Au2AgInSn4 (R-3m)

The starting structure is that of Pd2AuIn (Fm-3m), with Pd replaced by Sn and half of the In replaced by Ag in one ordered arrangement.

How was it computed?
VASP relaxed the cell in PBEsol, with PBE PAW potentials (Ag, In_d, Sn_d, Au), a 450 eV cutoff, Gaussian smearing of 0.1 eV. A copy was also relaxed with the machine-learned potential PET-OMat-S and r2SCAN (VASP).

Computing times, on virtual CPUs of a shared server
Method | k-points | One run
PBEsol (VASP) | 10×10×10 | 2.2 min on 8 CPUs
r2SCAN (VASP) | 10×10×10 | 3.9 min on 16 CPUs
PET-OMat-S | n/a | under 1 s on 1 CPU
One run is the wall time to compute the 8-atom cell from scratch, at fixed geometry with those k-points, plus any analysis of its bands, orbitals and charges, which differs between methods.

A machine-learned potential finds that this structure, once disturbed, distorts and gains at least 32 meV per atom. The density of states is a broadened average over interpolated bands, and can be 20% or more from the value at the Fermi level itself.

Where are the atoms?
The crystal is trigonal (R-3m). Its primitive cell in POSCAR format:
Au2AgInSn4
1.0
-4.2815 0 0
2.1408 -3.7079 0
2.1408 1.236 12.0766
Ag In Sn Au
1 1 4 2
Direct
0 0.5 0.5
0 0 0
0.7734 0.3867 0.1601
0.2514 0.1257 0.3771
0.7486 0.8743 0.6229
0.2266 0.6133 0.8399
0.5092 0.7546 0.2638
0.4908 0.2454 0.7362

What does the calculation predict?
Formation energy (eV/atom): PBEsol gives −0.048, PET-OMat-S gives −0.048
Volume per atom (Å³): PBEsol gives 23.97, PET-OMat-S gives 25.41, r2SCAN gives 24.66
Bulk modulus (GPa): PET-OMat-S gives 42
Density of states at E_F (states/eV per atom): PBEsol gives 0.40, r2SCAN gives 0.41

It has no band gap in PBEsol.

What is known of its stability?
At 0 K, PET-OMat-S finds it unstable, with imaginary vibration in a supercell of 32 atoms (down to 28i cm⁻¹).